Crystal record: SrCd2PSb (P3m1)

The starting structure is that of SrCd2P2 (P-3m1), with half of the P replaced by Sb in one ordered arrangement.

Method
PBEsol: plane-wave DFT (VASP), gave the structure
MACE-MPA-0: machine-learned potential, relaxed for itself

Computing times, on virtual CPUs of a shared server
Method | k-points | One run
PBEsol (VASP) | 10×10×5 | 86 s on 1 CPU
MACE-MPA-0 | n/a | under 1 s on 1 CPU
One run is the wall time to compute the 5-atom cell from scratch, at fixed geometry with those k-points, plus any analysis of its bands, orbitals and charges, which differs between methods.

The density of states is a broadened average over interpolated bands, and can be 20% or more from the value at the Fermi level itself. The formation energy's elemental references include orthorhombic P.

Structure
The crystal is trigonal (P3m1). Its primitive cell in POSCAR format:
SrCd2PSb
1.0
4.5098 0 0
-2.2549 3.9056 0
0 0 7.4826
P Sr Cd Sb
1 1 2 1
Direct
0.6667 0.3333 0.2519
0.3333 0.6667 0.0228
0.6667 0.3333 0.615
0 0 0.3573
0 0 0.753

Properties
Property | PBEsol | MACE-MPA-0
Formation energy (eV/atom) | −0.519 | −0.526
Volume per atom (Å³) | 26.36 | 27.86
Bulk modulus (GPa) | 50 | 42
Density of states at E_F (states/eV per atom) | 0.03 | n/a
Shear modulus (GPa) | 25 | 21
Highest phonon at Γ (cm⁻¹) | 215 | 193

It has no band gap in PBEsol.

Stability
At 0 K, PBEsol finds no imaginary vibration at the zone centre.